Relaxed structures: Ge3Si3N8

A uniaxial stress strained Ge3Si3N8 along [0001]. Positive strain is tensile. Indices refer to the conventional cell of the ordered crystal (R-3m). On the cubic axes of the simpler crystal in which Si and Ge aren't told apart, [0001] is of the type <111>. The atoms and the rest of the lattice relaxed, so that the only stress is the imposed one.

Ge3Si3N8 (R-3m), -2.4% uniaxial strain along [0001], relaxed in PBEsol (VASP):
{"group": "R-3m", "cell": {"a": 5.651, "c": 13.544}, "sites": [["Ge", "3a", 0, 0, 0], ["Ge", "6c", 0, 0, 0.3772], ["N", "6c", 0, 0, 0.24], ["N", "18h", 0.0246, 0.5123, 0.7574], ["Si", "9d", 0, 0.5, 0.5]]}

Ge3Si3N8 (R-3m), -1.2% uniaxial strain along [0001], relaxed in PBEsol (VASP):
{"group": "R-3m", "cell": {"a": 5.641, "c": 13.711}, "sites": [["Ge", "3a", 0, 0, 0], ["Ge", "6c", 0, 0, 0.3767], ["N", "6c", 0, 0, 0.2398], ["N", "18h", 0.0248, 0.5124, 0.7574], ["Si", "9d", 0, 0.5, 0.5]]}

Ge3Si3N8 (R-3m), +1.2% uniaxial strain along [0001], relaxed in PBEsol (VASP):
{"group": "R-3m", "cell": {"a": 5.625, "c": 14.044}, "sites": [["Ge", "3a", 0, 0, 0], ["Ge", "6c", 0, 0, 0.3759], ["N", "6c", 0, 0, 0.2393], ["N", "18h", 0.0251, 0.5125, 0.7574], ["Si", "9d", 0, 0.5, 0.5]]}

Ge3Si3N8 (R-3m), +2.4% uniaxial strain along [0001], relaxed in PBEsol (VASP):
{"group": "R-3m", "cell": {"a": 5.618, "c": 14.21}, "sites": [["Ge", "3a", 0, 0, 0], ["Ge", "6c", 0, 0, 0.3757], ["N", "6c", 0, 0, 0.2389], ["N", "18h", 0.0252, 0.5126, 0.7573], ["Si", "9d", 0, 0.5, 0.5]]}

Ge3Si3N8 (R-3m), +2.4% uniaxial strain along [0001], other dimensions held, relaxed in PBEsol (VASP):
{"group": "R-3m", "cell": {"a": 5.633, "c": 14.21}, "sites": [["Ge", "3a", 0, 0, 0], ["Ge", "6c", 0, 0, 0.3758], ["N", "6c", 0, 0, 0.2389], ["N", "18h", 0.0253, 0.5126, 0.7573], ["Si", "9d", 0, 0.5, 0.5]]}
